Relaxed structures: BaCa3Pd

One point defect at a time was put into BaCa3Pd: Ca vacancy; Ca-on-Ba antisite. The perfect cell has 35 atoms. Its lattice was held, and the atoms relaxed.

A neutral Ca vacancy in BaCa3Pd (Pm-3m), 35-atom cell, relaxed in r2SCAN:
34
Lattice="5.7951 -5.7951 -5.7951 -5.7951 0 -11.5901 11.5901 5.7951 0" pbc="T T T"
Ba 11.396 0.161 -17.159
Ca 5.736 -2.957 -14.513
Pd -2.604 -2.92 -14.498
Pd 2.604 -2.875 -14.478
Ca 3.232 0.034 -14.457
Ca 8.358 -0.034 -14.518
Ba 11.567 1.238 -12.836
Ba 0.194 -0.161 -11.817
Ca 3.137 -2.826 -11.568
Ca 2.898 2.898 -11.59
Ca 8.453 3.053 -11.566
Ba 5.829 0.011 -11.479
Ca -0.012 -2.917 -8.815
Ca -2.675 -0.023 -8.808
Ca 14.433 0.009 -8.815
Pd 2.898 -2.898 -8.693
Pd 8.715 -2.891 -8.689
Ca 8.693 0 -8.693
Pd 2.866 2.888 -8.677
Pd 8.67 2.891 -8.696
Ca 5.807 -2.878 -8.57
Ca 2.952 -0.009 -8.57
Ca 5.768 2.911 -8.545
Ba 11.556 -0.011 -5.906
Ca 8.932 -3.053 -5.819
Ca 2.658 -2.969 -5.817
Ba 0 0 -5.795
Ca 3.005 2.899 -5.78
Ca 8.585 2.896 -5.81
Ba 5.818 -1.238 -4.55
Ca 5.822 2.884 -3.045
Pd 8.724 2.907 -2.913
Ca 11.649 2.957 -2.872
Ca 2.675 0.023 -2.782

A neutral Ca vacancy in BaCa3Pd (Pm-3m), 35-atom cell, relaxed in PBEsol:
34
Lattice="5.7102 -5.7102 -5.7102 -5.7102 0 -11.4204 11.4204 5.7102 0" pbc="T T T"
Ba -0.183 -5.485 -16.842
Pd -2.478 -2.877 -14.286
Ca 5.636 -2.916 -14.31
Pd 2.478 -2.833 -14.265
Ca 8.218 -0.024 -14.303
Ca 3.202 0.024 -14.248
Ba 11.402 1.229 -12.658
Ba 0.183 -0.225 -11.709
Ca 3.111 -2.795 -11.405
Ca 2.855 2.855 -11.42
Ca 8.313 3.017 -11.402
Ba 5.738 0.022 -11.288
Ca -0.011 -2.884 -8.695
Ca -2.618 -0.017 -8.692
Ca 14.244 0.005 -8.671
Pd 2.855 -2.855 -8.565
Pd 8.589 -2.852 -8.558
Ca 8.565 0 -8.565
Pd 2.811 2.852 -8.552
Pd 8.542 2.852 -8.572
Ca 2.886 -0.005 -8.46
Ca 5.721 -2.826 -8.436
Ca 5.678 2.884 -8.415
Ba 11.393 -0.022 -5.842
Ca 8.817 -3.017 -5.728
Ca 2.599 -2.915 -5.725
Ba 0 0 -5.71
Ca 2.937 2.855 -5.696
Ca 8.484 2.855 -5.724
Ba 5.729 -1.229 -4.473
Ca 5.742 2.826 -3.005
Pd 8.609 2.859 -2.869
Ca 11.495 2.916 -2.821
Ca 2.618 0.017 -2.728

A neutral Ca-on-Ba antisite in BaCa3Pd (Pm-3m), 35-atom cell, relaxed in r2SCAN:
{"group": "R-3", "cell": {"a": 21.683, "c": 10.037}, "sites": [["Ba", "18f", 0.0498, 0.2389, 0.6626], ["Ca", "3a", 0, 0, 0], ["Ca", "9e", 0, 0.5, 0], ["Ca", "18f", 0.0228, 0.619, 0.3355], ["Ca", "18f", 0.0236, 0.1166, 0.3262], ["Ca", "18f", 0.0692, 0.86, 0.0015], ["Pd", "3b", 0, 0, 0.5], ["Pd", "18f", 0.0478, 0.2385, 0.1671]]}

A neutral Ca-on-Ba antisite in BaCa3Pd (Pm-3m), 35-atom cell, relaxed in PBEsol:
{"group": "R-3", "cell": {"a": 21.366, "c": 9.89}, "sites": [["Ba", "18f", 0.0492, 0.2387, 0.6628], ["Ca", "3a", 0, 0, 0], ["Ca", "9e", 0, 0.5, 0], ["Ca", "18f", 0.0229, 0.6188, 0.3355], ["Ca", "18f", 0.0235, 0.1166, 0.3265], ["Ca", "18f", 0.0695, 0.8599, 0.001], ["Pd", "3b", 0, 0, 0.5], ["Pd", "18f", 0.0477, 0.2385, 0.1671]]}
